Relaxed structures: SrTiO3

One point defect at a time was put into SrTiO3: O vacancy; Sr vacancy; Ti-on-Sr antisite. The perfect cell has 40 atoms. Its lattice was held, and the atoms relaxed.

A neutral O vacancy in SrTiO3 (Pm-3m), 40-atom cell, spin-polarized, relaxed in PBE (Quantum ESPRESSO):
{"group": "P4/mmm", "cell": {"a": 7.876, "c": 7.876}, "sites": [["O", "1b", 0, 0, 0.5], ["O", "1c", 0.5, 0.5, 0], ["O", "1d", 0.5, 0.5, 0.5], ["O", "2e", 0, 0.5, 0.5], ["O", "2f", 0, 0.5, 0], ["O", "8s", 0, 0.2459, 0.2384], ["O", "8t", 0.2498, 0.5, 0.2512], ["Sr", "4j", 0.2557, 0.2557, 0], ["Sr", "4k", 0.2558, 0.2558, 0.5], ["Ti", "2g", 0, 0, 0.2594], ["Ti", "2h", 0.5, 0.5, 0.2503], ["Ti", "4i", 0, 0.5, 0.2474]]}

A neutral Ti-on-Sr antisite in SrTiO3 (Pm-3m), 40-atom cell, spin-polarized, relaxed in PBE (Quantum ESPRESSO):
{"group": "Pm-3m", "cell": {"a": 7.876}, "sites": [["O", "12i", 0, 0.2457, 0.2457], ["O", "12j", 0.2483, 0.2483, 0.5], ["Sr", "1b", 0.5, 0.5, 0.5], ["Sr", "3c", 0, 0.5, 0.5], ["Sr", "3d", 0, 0, 0.5], ["Ti", "1a", 0, 0, 0], ["Ti", "8g", 0.2486, 0.2486, 0.2486]]}
